Relaxed structures: GeSiO4

In GeSiO4, every Ge atom was replaced by Ti, Sn or Hf. Each began in the structure of GeSiO4, and the atoms and the lattice relaxed within its symmetry.

TiSiO4 (P21/c), relaxed in PBE (Quantum ESPRESSO):
{"group": "P2_1/c", "cell": {"a": 5.262, "b": 4.433, "c": 5.214, "beta": 113.48}, "sites": [["O", "4e", 0.173, 0.6743, 0.8698], ["O", "4e", 0.3637, 0.2067, 0.1688], ["Si", "2d", 0.5, 0, 0.5], ["Ti", "2a", 0, 0, 0]]}

SnSiO4 (P21/c), relaxed in PBE (Quantum ESPRESSO):
{"group": "P2_1/c", "cell": {"a": 5.331, "b": 4.6, "c": 5.348, "beta": 111.98}, "sites": [["O", "4e", 0.1773, 0.6568, 0.8839], ["O", "4e", 0.3733, 0.2115, 0.1838], ["Si", "2d", 0.5, 0, 0.5], ["Sn", "2a", 0, 0, 0]]}

HfSiO4 (P21/c), relaxed in PBE (Quantum ESPRESSO):
{"group": "P2_1/c", "cell": {"a": 5.354, "b": 4.601, "c": 5.345, "beta": 110.96}, "sites": [["Hf", "2a", 0, 0, 0], ["O", "4e", 0.1829, 0.6589, 0.8851], ["O", "4e", 0.3708, 0.2187, 0.1838], ["Si", "2d", 0.5, 0, 0.5]]}

TiSiO4 (P21/c), held on the lattice of GeSiO4, relaxed in PBE (Quantum ESPRESSO):
{"group": "P2_1/c", "cell": {"a": 5.17, "b": 4.371, "c": 5.17, "beta": 114.35}, "sites": [["O", "4e", 0.1712, 0.6752, 0.8704], ["O", "4e", 0.3651, 0.2084, 0.1683], ["Si", "2d", 0.5, 0, 0.5], ["Ti", "2a", 0, 0, 0]]}
